Relaxed structures: Nb2MoRu

One point defect at a time was put into Nb2MoRu: Nb vacancy; Mo vacancy; Nb-on-Ru antisite. The perfect cell has 32 atoms. Its lattice was held, and the atoms relaxed.

Nb2MoRu (P4/mmm), relaxed in r2SCAN:
{"group": "P4/mmm", "cell": {"a": 4.512, "c": 3.181}, "sites": [["Mo", "1a", 0, 0, 0], ["Nb", "2e", 0, 0.5, 0.5], ["Ru", "1c", 0.5, 0.5, 0]]}

Nb2MoRu (P4/mmm), relaxed in PBEsol:
{"group": "P4/mmm", "cell": {"a": 4.479, "c": 3.159}, "sites": [["Mo", "1a", 0, 0, 0], ["Nb", "2e", 0, 0.5, 0.5], ["Ru", "1c", 0.5, 0.5, 0]]}

A neutral Nb vacancy in Nb2MoRu (P4/mmm), 32-atom cell, relaxed in r2SCAN:
{"group": "Immm", "cell": {"a": 9.024, "b": 9.024, "c": 12.726}, "sites": [["Mo", "8m", 0.2493, 0.5, 0.3748], ["Mo", "8m", 0.2496, 0, 0.3751], ["Nb", "2b", 0, 0.5, 0.5], ["Nb", "2c", 0, 0, 0.5], ["Nb", "2d", 0, 0.5, 0], ["Nb", "4i", 0, 0, 0.2451], ["Nb", "4j", 0, 0.5, 0.2489], ["Nb", "8k", 0.25, 0.25, 0.25], ["Nb", "8n", 0.2428, 0.2466, 0], ["Ru", "8l", 0, 0.2487, 0.3764], ["Ru", "8l", 0, 0.2512, 0.1266]]}

A neutral Nb vacancy in Nb2MoRu (P4/mmm), 32-atom cell, relaxed in PBEsol:
{"group": "Immm", "cell": {"a": 8.957, "b": 8.957, "c": 12.636}, "sites": [["Mo", "8m", 0.2496, 0, 0.3751], ["Mo", "8m", 0.2499, 0.5, 0.3749], ["Nb", "2b", 0, 0.5, 0.5], ["Nb", "2c", 0, 0, 0.5], ["Nb", "2d", 0, 0.5, 0], ["Nb", "4i", 0, 0, 0.2454], ["Nb", "4j", 0, 0.5, 0.2488], ["Nb", "8k", 0.25, 0.25, 0.25], ["Nb", "8n", 0.2433, 0.2465, 0], ["Ru", "8l", 0, 0.2488, 0.3764], ["Ru", "8l", 0, 0.2504, 0.1259]]}

A neutral Mo vacancy in Nb2MoRu (P4/mmm), 32-atom cell, relaxed in r2SCAN:
{"group": "I4/mmm", "cell": {"a": 9.024, "c": 12.726}, "sites": [["Mo", "2b", 0, 0, 0.5], ["Mo", "4c", 0, 0.5, 0], ["Mo", "4d", 0, 0.5, 0.25], ["Mo", "4e", 0, 0, 0.2493], ["Nb", "16n", 0, 0.2466, 0.1225], ["Nb", "16n", 0, 0.2507, 0.3743], ["Ru", "8f", 0.25, 0.25, 0.25], ["Ru", "8h", 0.2496, 0.2496, 0]]}

A neutral Mo vacancy in Nb2MoRu (P4/mmm), 32-atom cell, relaxed in PBEsol:
{"group": "I4/mmm", "cell": {"a": 8.957, "c": 12.636}, "sites": [["Mo", "2b", 0, 0, 0.5], ["Mo", "4c", 0, 0.5, 0], ["Mo", "4d", 0, 0.5, 0.25], ["Mo", "4e", 0, 0, 0.2494], ["Nb", "16n", 0, 0.2466, 0.1225], ["Nb", "16n", 0, 0.2506, 0.3744], ["Ru", "8f", 0.25, 0.25, 0.25], ["Ru", "8h", 0.2499, 0.2499, 0]]}

A neutral Nb-on-Ru antisite in Nb2MoRu (P4/mmm), 32-atom cell, relaxed in r2SCAN:
{"group": "I4/mmm", "cell": {"a": 9.024, "c": 12.726}, "sites": [["Mo", "8f", 0.25, 0.25, 0.25], ["Mo", "8h", 0.2479, 0.2479, 0], ["Nb", "2b", 0, 0, 0.5], ["Nb", "16n", 0, 0.2491, 0.1248], ["Nb", "16n", 0, 0.2513, 0.3743], ["Ru", "2a", 0, 0, 0], ["Ru", "4c", 0, 0.5, 0], ["Ru", "4d", 0, 0.5, 0.25], ["Ru", "4e", 0, 0, 0.2479]]}

A neutral Nb-on-Ru antisite in Nb2MoRu (P4/mmm), 32-atom cell, relaxed in PBEsol:
{"group": "I4/mmm", "cell": {"a": 8.957, "c": 12.636}, "sites": [["Mo", "8f", 0.25, 0.25, 0.25], ["Mo", "8h", 0.248, 0.248, 0], ["Nb", "2b", 0, 0, 0.5], ["Nb", "16n", 0, 0.2492, 0.1248], ["Nb", "16n", 0, 0.2512, 0.3743], ["Ru", "2a", 0, 0, 0], ["Ru", "4c", 0, 0.5, 0], ["Ru", "4d", 0, 0.5, 0.25], ["Ru", "4e", 0, 0, 0.2481]]}
